Relaxed structures: LuAu2In

In LuAu2In, a fraction x of the Au atoms was replaced by Cu. Every composition used one cell of 4 atoms with 2 of these sites, and the atoms and the lattice relaxed.

LuAu2In (Fm-3m), relaxed in PBEsol (VASP):
{"group": "Fm-3m", "cell": {"a": 6.81}, "sites": [["Au", "8c", 0.25, 0.25, 0.25], ["In", "4a", 0, 0, 0], ["Lu", "4b", 0, 0, 0.5]]}

LuCuAuIn (F-43m), relaxed in PBE (GPAW):
{"group": "F-43m", "cell": {"a": 6.768}, "sites": [["Au", "4d", 0.25, 0.25, 0.75], ["Cu", "4c", 0.25, 0.25, 0.25], ["In", "4a", 0, 0, 0], ["Lu", "4b", 0, 0, 0.5]]}

LuCuAuIn (F-43m), relaxed in r2SCAN (GPAW):
{"group": "F-43m", "cell": {"a": 6.701}, "sites": [["Au", "4d", 0.25, 0.25, 0.75], ["Cu", "4c", 0.25, 0.25, 0.25], ["In", "4a", 0, 0, 0], ["Lu", "4b", 0, 0, 0.5]]}

LuCu2In (Fm-3m), relaxed in PBEsol (VASP):
{"group": "Fm-3m", "cell": {"a": 6.454}, "sites": [["Cu", "8c", 0.25, 0.25, 0.25], ["In", "4a", 0, 0, 0], ["Lu", "4b", 0, 0, 0.5]]}
